MoW3Se2Te6 (Pmm2)

MoW3Se2Te6 was modelled from Mo2SeTe3 (Pmm2; itself made from MoTe2 by substitution) by replacing 75% of the Mo by W in an ordered pattern.

Method
We optimised the atoms and lattice with plane-wave rev-vdW-DF2 in VASP, keeping the symmetry. We then ran the hybrid HSE06@PBE (GPAW) and GLLB-SC (GPAW) on the result.

Computing times, on virtual CPUs of a shared server
Method | k-points | One run
rev-vdW-DF2 (VASP) | 7×2×4 | not given
GLLB-SC (GPAW) | 7×2×4 | 2.8 min on 4 CPUs
HSE06@PBE (GPAW) | 4×1×3 | 1.9 min on 4 CPUs
One run is the wall time to compute the 12-atom cell from scratch, at fixed geometry with those k-points, plus any analysis of its bands, orbitals and charges, which differs between methods.

The HSE06@PBE k-mesh misses a band edge, which was reached by a step of 0.34 eV along the rev-vdW-DF2 bands. Spin-orbit coupling is left out of the properties listed below, though the crystal holds Te and W. In rev-vdW-DF2, the conduction edge lies off the points of symmetry and was only roughly located, which at times puts the electron mass 10% or more off. In GLLB-SC, the valence edge lies off the points of symmetry and was only roughly located, which at times puts the hole mass 10% or more off.

Properties
Property | Method and value
Band gap (eV) | rev-vdW-DF2 gives 0.71, HSE06@PBE gives 1.11, GLLB-SC gives 1.01
Formation energy (eV/atom) | rev-vdW-DF2 gives −0.204
Volume per atom (Å³) | rev-vdW-DF2 gives 24.29
Harmonic-mean electron mass (m_e) | rev-vdW-DF2 gives 0.535, GLLB-SC gives 0.591
Harmonic-mean hole mass (m_e) | GLLB-SC gives 0.57

In rev-vdW-DF2 the gap is nearly direct; the valence edge is mainly W d.

Stability
Its rev-vdW-DF2 energy of mixing from Mo2SeTe3 and W2SeTe3 in the Pmm2 structure is +5 meV/atom.

Structure
The crystal is orthorhombic, Pmm2 (No. 25), with a = 3.480 Å, b = 13.911 Å, c = 6.020 Å. Its sites are Se 2h (1/2, 0.3808, 0.670); W 1c (1/2, 0, 0.667), 1a (0, 0, 0.164), 1d (1/2, 1/2, 0.349); Mo 1b (0, 1/2, 0.822); Te 2g (0, 0.1332, 0.831), 2g (0, 0.3704, 0.166), 2h (1/2, 0.1322, 0.333).